Computed properties of Hf6MnMo2Fe3 (Immm)

This crystal was modelled from Ta2MnRu (Fm-3m) by replacing Ta by Hf, then replacing Ru by Fe, then replacing 66.7% of the Mn by Mo in an ordered pattern.

How was it computed?
The geometry is from PBEsol (420 eV cutoff) under symmetry constraints. Values from the hybrid HSE06 and the machine-learned potential MACE-MPA-0 follow a separate relaxation.

Computing times, on virtual CPUs of a shared AMD EPYC server
Method | k-points | One run
PBEsol | 7×7×7 | 1.9 min on 2 CPUs
r2SCAN | 7×7×7 | 2.3 min on 2 CPUs
HSE06 | 7×7×7 | 1.9 min on 16 CPUs
HISS | 7×7×7 | 2.2 min on 16 CPUs
MACE-MPA-0 | n/a | under 1 s on 1 CPU
PBEsol+DMFT (w2dynamics) | 8×8×8 | not given
One run is the wall time to compute the 12-atom cell from scratch, at fixed geometry with those k-points, plus any analysis of its bands, orbitals and charges, which differs between methods. DMFT's k-points and times are for primitive cells, which can have fewer atoms, and one run covers its bands and all the iterations of its loop.

The properties listed below are for a state with no moment on Fe or Mn. The formation energy's elemental references include antiferromagnetic fcc Mn. HSE06 tends to make a metal's bands too wide and its moments too large, so a GGA is often nearer to measurement. The density of states is a broadened average over interpolated bands, and can be 20% or more from the value at the Fermi level itself.

Where are the atoms?
The crystal is orthorhombic, Immm (No. 71), with a = 4.479 Å, b = 6.334 Å, c = 13.429 Å. Its sites are Mo 4i (0, 0, 0.1664); Mn 2c (0, 0, 1/2); Fe 4j (0, 1/2, 0.1664), 2b (1/2, 0, 0); Hf 8l (0, 0.247, 0.3361), 4g (0, 0.256, 0).

What is known of its stability?
At 0 K, PBEsol finds no imaginary vibration at the zone centre. Its PBEsol energy of mixing from Hf2MnFe and Hf2MoFe in the Fm-3m structure is +8 meV/atom.

What does the calculation predict?
Property | PBEsol | HSE06 | MACE-MPA-0
Formation energy (eV/atom) | −0.141 | 0.297 | −0.154
Volume per atom (Å³) | 15.88 | 16.32 | 16.64
Bulk modulus (GPa) | 178 | n/a | 160
Density of states within 0.4 eV of E_F (states/eV per atom) | 1.17 | 0.85 | n/a
Shear modulus (GPa) | 72 | n/a | 82
Debye temperature from elasticity (K) | 313 | n/a | 335

It has no band gap in PBEsol. It has none in HSE06 or HISS either. Dynamical mean-field theory (PBEsol+DMFT in w2dynamics; U = 6.6 eV and J = 0.82 eV on Fe d; U = 6 eV and J = 0.76 eV on Mn d; U = 3.2 eV and J = 0.53 eV on Mo d) describes the paramagnet at 600 K. Such results depend on U and J. The paramagnet is a Fermi liquid. It has a mass enhancement of 1.4 and no large unscreened d moment.